Tetragonal LaPt4Al2 from first principles

This crystal was built from LaPd4In2 (I4/mmm) by replacing In by Al, then replacing Pd by Pt.

How was it computed?
The geometry is from r2SCAN (VASP, 450 eV cutoff) under symmetry constraints. Values from PBEsol (VASP), the machine-learned potential MACE-MPA-0 and BEEF-vdW (VASP) follow a separate relaxation.

Computing times, on virtual CPUs of a shared Intel Xeon server
Method | k-points | One run
r2SCAN (VASP) | 9×9×9 | not given
r2SCAN (GPAW) | 9×9×9 | 3.9 min on 8 CPUs
PBEsol (VASP) | 9×9×9 | not given
BEEF-vdW (VASP) | 9×9×9 | not given
MACE-MPA-0 | n/a | under 1 s on 1 CPU
One run is the wall time to compute the 7-atom cell from scratch, at fixed geometry with those k-points, plus any analysis of its bands, orbitals and charges, which differs between methods.

A machine-learned potential finds that this structure, once disturbed, distorts and gains at least 34 meV per atom. BEEF-vdW is a GGA with nonlocal correlation for dispersion forces, fitted with surface chemistry in mind. The density of states is a broadened average over interpolated bands, and can be 20% or more from the value at the Fermi level itself.

What does the calculation predict?
Formation energy (eV/atom): r2SCAN gives −1.043, PBEsol gives −0.950, MACE-MPA-0 gives −0.945, BEEF-vdW gives −0.956
Volume per atom (Å³): r2SCAN gives 17.45, PBEsol gives 17.11, MACE-MPA-0 gives 17.82, BEEF-vdW gives 18.04
Bulk modulus (GPa): MACE-MPA-0 gives 138
Density of states at E_F (states/eV per atom): r2SCAN gives 0.37, PBEsol gives 0.40, BEEF-vdW gives 0.40

It has no band gap in r2SCAN.

What is known of its stability?
At 0 K, MACE-MPA-0 finds it unstable, with imaginary vibration at the zone centre (down to 66i cm⁻¹).

Where are the atoms?
The crystal is tetragonal (I4/mmm). Its primitive cell in POSCAR format:
LaPt4Al2
1.0
-3.3672 3.3672 2.6934
3.3672 -3.3672 2.6934
3.3672 3.3672 -2.6934
Pt Al La
4 2 1
Direct
0.2952 0.2952 0.5904
0.7048 0.7048 0.4096
0.2952 0.7048 0
0.7048 0.2952 0
0.75 0.25 0.5
0.25 0.75 0.5
0 0 0